Relaxed structures: AuCu2

In AuCu2, every Cu atom was replaced by Ni or Ag. Each began in the structure of AuCu2, and the atoms and the lattice relaxed within its symmetry.

AuCu2 (I4/mmm), unstable to distortion according to a learned potential, relaxed in PBEsol (VASP):
{"group": "I4/mmm", "cell": {"a": 3.045, "c": 8.588}, "sites": [["Au", "2a", 0, 0, 0], ["Cu", "4e", 0, 0, 0.3219]]}

AuAg2 (I4/mmm), unstable to distortion according to a learned potential, relaxed in PBEsol (VASP):
{"group": "I4/mmm", "cell": {"a": 3.367, "c": 8.916}, "sites": [["Ag", "4e", 0, 0, 0.3332], ["Au", "2a", 0, 0, 0]]}

AuAg2 (I4/mmm), held on the lattice of AuCu2, relaxed in PBEsol (VASP):
{"group": "I4/mmm", "cell": {"a": 3.045, "c": 8.588}, "sites": [["Ag", "4e", 0, 0, 0.3312], ["Au", "2a", 0, 0, 0]]}
